Relaxed structures: Al4C3

In Al4C3, a fraction x of the Al atoms was replaced by Ga. Every composition used one cell of 14 atoms with 8 of these sites, and the atoms and the lattice relaxed.

Al4C3 (started in C2/m), relaxed in PBEsol (VASP) (doubtful: it relaxed to a cell whose proportions differ from the given one's by over 8%):
{"group": "R-3m", "cell": {"a": 3.339, "c": 24.986}, "sites": [["Al", "6c", 0, 0, 0.13], ["Al", "6c", 0, 0, 0.2935], ["C", "3a", 0, 0, 0], ["C", "6c", 0, 0, 0.2166]]}

Al3GaC3 (Pm), relaxed in PBEsol (VASP) (doubtful: it relaxed to a cell whose proportions differ from the given one's by over 8%):
{"group": "Pm", "cell": {"a": 5.795, "b": 3.348, "c": 8.632, "beta": 102.91}, "sites": [["Al", "1a", 0.1276, 0, 0.3918], ["Al", "1a", 0.2937, 0, 0.882], ["Al", "1a", 0.7064, 0, 0.1157], ["Al", "1b", 0.3698, 0.5, 0.6109], ["Al", "1b", 0.6325, 0.5, 0.3889], ["Al", "1b", 0.7943, 0.5, 0.8815], ["C", "1a", 0.2204, 0, 0.6512], ["C", "1a", 0.7811, 0, 0.3436], ["C", "1a", 0.9954, 0, 0.9946], ["C", "1b", 0.2843, 0.5, 0.3533], ["C", "1b", 0.502, 0.5, 0.9968], ["C", "1b", 0.7142, 0.5, 0.6514], ["Ga", "1a", 0.8723, 0, 0.6155], ["Ga", "1b", 0.2061, 0.5, 0.123]]}

AlGa7C6 (Pm), relaxed in PBEsol (VASP) (doubtful: it relaxed to a cell whose proportions differ from the given one's by over 8%):
{"group": "Pm", "cell": {"a": 5.831, "b": 3.368, "c": 8.866, "beta": 102.65}, "sites": [["Al", "1b", 0.3692, 0.5, 0.61], ["C", "1a", 0.0028, 0, 0.0004], ["C", "1a", 0.2212, 0, 0.6527], ["C", "1a", 0.78, 0, 0.3419], ["C", "1b", 0.2836, 0.5, 0.35], ["C", "1b", 0.4974, 0.5, 0.9998], ["C", "1b", 0.7151, 0.5, 0.6561], ["Ga", "1a", 0.125, 0, 0.3844], ["Ga", "1a", 0.2942, 0, 0.8796], ["Ga", "1a", 0.7037, 0, 0.1152], ["Ga", "1a", 0.8751, 0, 0.6231], ["Ga", "1b", 0.208, 0.5, 0.1197], ["Ga", "1b", 0.6309, 0.5, 0.3838], ["Ga", "1b", 0.7938, 0.5, 0.8835]]}

Ga4C3 (started in C2/m), relaxed in PBEsol (VASP) (doubtful: two programs disagree under PBEsol):
{"group": "R-3m", "cell": {"a": 3.366, "c": 26.215}, "sites": [["C", "3a", 0, 0, 0], ["C", "6c", 0, 0, 0.219], ["Ga", "6c", 0, 0, 0.1267], ["Ga", "6c", 0, 0, 0.2944]]}
